Relaxed structures: WAl12

Films of WAl12 with (001) faces were cut to different thicknesses. Each has the bulk's composition, and bare surfaces. The in-plane lattice was held at the bulk's, and all atoms relaxed.

The (001) surface of WAl12 (Im-3), 3.8 Å film, relaxed in PBEsol (GPAW):
13
Lattice="7.5459 0 0 0 7.5459 0 0 0 15.8844" pbc="T T F"
Al 0 1.342 6.579
Al 1.438 3.773 6.586
Al 6.108 3.773 6.586
Al 0 6.204 6.579
Al 2.414 1.483 7.942
Al 5.132 1.483 7.942
W 3.773 3.773 7.942
Al 2.414 6.063 7.942
Al 5.132 6.063 7.942
Al 0 1.342 9.306
Al 1.438 3.773 9.298
Al 6.108 3.773 9.298
Al 0 6.204 9.306

The (001) surface of WAl12 (Im-3), 7.5 Å film, relaxed in PBEsol (GPAW):
26
Lattice="7.5459 0 0 0 7.5459 0 0 0 19.6574" pbc="T T F"
Al 0 1.324 6.728
Al 1.426 3.773 6.682
Al 6.12 3.773 6.682
Al 0 6.222 6.728
Al 2.414 1.449 7.875
Al 5.132 1.449 7.875
Al 2.414 6.097 7.875
Al 5.132 6.097 7.875
W 3.773 3.773 7.967
Al 0 1.411 9.439
Al 1.453 3.773 9.422
Al 6.093 3.773 9.422
Al 0 6.135 9.439
Al 2.32 0 10.235
Al 5.226 0 10.235
Al 3.773 2.362 10.218
Al 3.773 5.184 10.218
W 0 0 11.69
Al 1.359 2.324 11.783
Al 6.187 2.324 11.783
Al 1.359 5.222 11.783
Al 6.187 5.222 11.783
Al 3.773 2.449 12.93
Al 3.773 5.097 12.93
Al 2.347 0 12.975
Al 5.199 0 12.975

The (001) surface of WAl12 (Im-3), 11.3 Å film, relaxed in PBEsol (GPAW):
39
Lattice="7.5459 0 0 0 7.5459 0 0 0 23.4303" pbc="T T F"
Al 0 1.312 6.696
Al 1.413 3.773 6.705
Al 6.133 3.773 6.705
Al 0 6.234 6.696
Al 2.413 1.448 7.899
Al 5.132 1.448 7.899
Al 2.413 6.098 7.899
Al 5.132 6.098 7.899
W 3.773 3.773 7.98
Al 0 1.426 9.423
Al 1.457 3.773 9.421
Al 6.089 3.773 9.421
Al 0 6.12 9.423
Al 2.323 0 10.294
Al 5.223 0 10.294
Al 3.773 2.362 10.267
Al 3.773 5.184 10.267
W 0 0 11.715
Al 1.41 2.314 11.715
Al 6.136 2.314 11.715
Al 1.41 5.232 11.715
Al 6.136 5.232 11.715
Al 2.323 0 13.137
Al 5.223 0 13.137
Al 3.773 2.362 13.163
Al 3.773 5.184 13.163
Al 0 1.426 14.008
Al 1.457 3.773 14.009
Al 6.089 3.773 14.009
Al 0 6.12 14.008
Al 2.413 1.448 15.531
Al 5.132 1.448 15.531
W 3.773 3.773 15.45
Al 2.413 6.098 15.531
Al 5.132 6.098 15.531
Al 0 1.312 16.735
Al 1.413 3.773 16.725
Al 6.133 3.773 16.725
Al 0 6.234 16.735
